Relaxed structures: CaPtGa

One point defect at a time was put into CaPtGa: Ga-on-Ca antisite; Pt vacancy; B interstitial. The perfect cell has 36 atoms. Its lattice was held, and the atoms relaxed.

A neutral Ga-on-Ca antisite in CaPtGa (P-6m2), 36-atom cell, relaxed in r2SCAN:
{"group": "R32", "cell": {"a": 14.828, "c": 12.216}, "sites": [["Ca", "6c", 0, 0, 0.3149], ["Ca", "9d", 0, 0.5011, 0], ["Ca", "18f", 0.0223, 0.5124, 0.3395], ["Ga", "3a", 0, 0, 0], ["Ga", "9e", 0, 0.3412, 0.5], ["Ga", "9e", 0, 0.8426, 0.5], ["Ga", "18f", 0.0053, 0.8333, 0.1439], ["Pt", "9e", 0, 0.173, 0.5], ["Pt", "9e", 0, 0.6739, 0.5], ["Pt", "18f", 0.0053, 0.1647, 0.8789]]}

A neutral Ga-on-Ca antisite in CaPtGa (P-6m2), 36-atom cell, relaxed in PBEsol:
{"group": "R32", "cell": {"a": 14.883, "c": 11.686}, "sites": [["Ca", "6c", 0, 0, 0.311], ["Ca", "9d", 0, 0.5008, 0], ["Ca", "18f", 0.0238, 0.5129, 0.3408], ["Ga", "3a", 0, 0, 0], ["Ga", "9e", 0, 0.3399, 0.5], ["Ga", "9e", 0, 0.8425, 0.5], ["Ga", "18f", 0.0054, 0.8323, 0.1375], ["Pt", "9e", 0, 0.1719, 0.5], ["Pt", "9e", 0, 0.6749, 0.5], ["Pt", "18f", 0.0051, 0.1652, 0.8761]]}

A neutral Pt vacancy in CaPtGa (P-6m2), 36-atom cell, relaxed in r2SCAN:
{"group": "R32", "cell": {"a": 14.828, "c": 12.216}, "sites": [["Ca", "9e", 0, 0.3311, 0.5], ["Ca", "9e", 0, 0.8337, 0.5], ["Ca", "18f", 0.0001, 0.831, 0.1679], ["Ga", "9d", 0, 0.1674, 0], ["Ga", "9d", 0, 0.6684, 0], ["Ga", "18f", 0.0002, 0.1664, 0.6708], ["Pt", "6c", 0, 0, 0.3331], ["Pt", "9d", 0, 0.5015, 0], ["Pt", "18f", 0.0013, 0.5, 0.6656]]}

A neutral Pt vacancy in CaPtGa (P-6m2), 36-atom cell, relaxed in PBEsol:
{"group": "R32", "cell": {"a": 14.883, "c": 11.686}, "sites": [["Ca", "9d", 0, 0.3311, 0], ["Ca", "9d", 0, 0.8325, 0], ["Ca", "18f", 0.0007, 0.8321, 0.6682], ["Ga", "9e", 0, 0.1669, 0.5], ["Ga", "9e", 0, 0.6683, 0.5], ["Ga", "18f", 0.0007, 0.1666, 0.1697], ["Pt", "6c", 0, 0, 0.1616], ["Pt", "9e", 0, 0.5012, 0.5], ["Pt", "18f", 0.0015, 0.5003, 0.164]]}

A neutral B interstitial in CaPtGa (P-6m2), 36-atom cell, relaxed in r2SCAN:
{"group": "R3", "cell": {"a": 14.828, "c": 12.216}, "sites": [["B", "3a", 0, 0, 0.464], ["Ca", "9b", 0.0001, 0.8185, 0.4942], ["Ca", "9b", 0.0005, 0.8356, 0.8316], ["Ca", "9b", 0.0049, 0.3348, 0.4967], ["Ca", "9b", 0.1581, 0.6674, 0.8326], ["Ga", "9b", 0.0005, 0.169, 0.3228], ["Ga", "9b", 0.0037, 0.6694, 0.6637], ["Ga", "9b", 0.1637, 0.0003, 0.6649], ["Ga", "9b", 0.1637, 0.0001, 0.0036], ["Pt", "3a", 0, 0, 0.0384], ["Pt", "3a", 0, 0, 0.3055], ["Pt", "3a", 0, 0, 0.6237], ["Pt", "9b", 0.0002, 0.4973, 0.3299], ["Pt", "9b", 0.0016, 0.5007, 0.6638], ["Pt", "9b", 0.1659, 0.8308, 0.3302]]}

A neutral B interstitial in CaPtGa (P-6m2), 36-atom cell, relaxed in PBEsol:
{"group": "R3", "cell": {"a": 14.883, "c": 11.686}, "sites": [["B", "3a", 0, 0, 0.1297], ["Ca", "9b", 0.0001, 0.8359, 0.4987], ["Ca", "9b", 0.0002, 0.8202, 0.1608], ["Ca", "9b", 0.0052, 0.3347, 0.1636], ["Ca", "9b", 0.1565, 0.6669, 0.4987], ["Ga", "9b", 0.0003, 0.1683, 0.9889], ["Ga", "9b", 0.003, 0.6691, 0.3303], ["Ga", "9b", 0.1642, 0.0001, 0.6731], ["Ga", "9b", 0.1645, 0.0001, 0.3298], ["Pt", "3a", 0, 0, 0.2966], ["Pt", "3a", 0, 0, 0.7049], ["Pt", "3a", 0, 0, 0.9641], ["Pt", "9b", 0, 0.4979, 0.998], ["Pt", "9b", 0.0016, 0.5006, 0.3299], ["Pt", "9b", 0.1663, 0.8313, 0.9965]]}
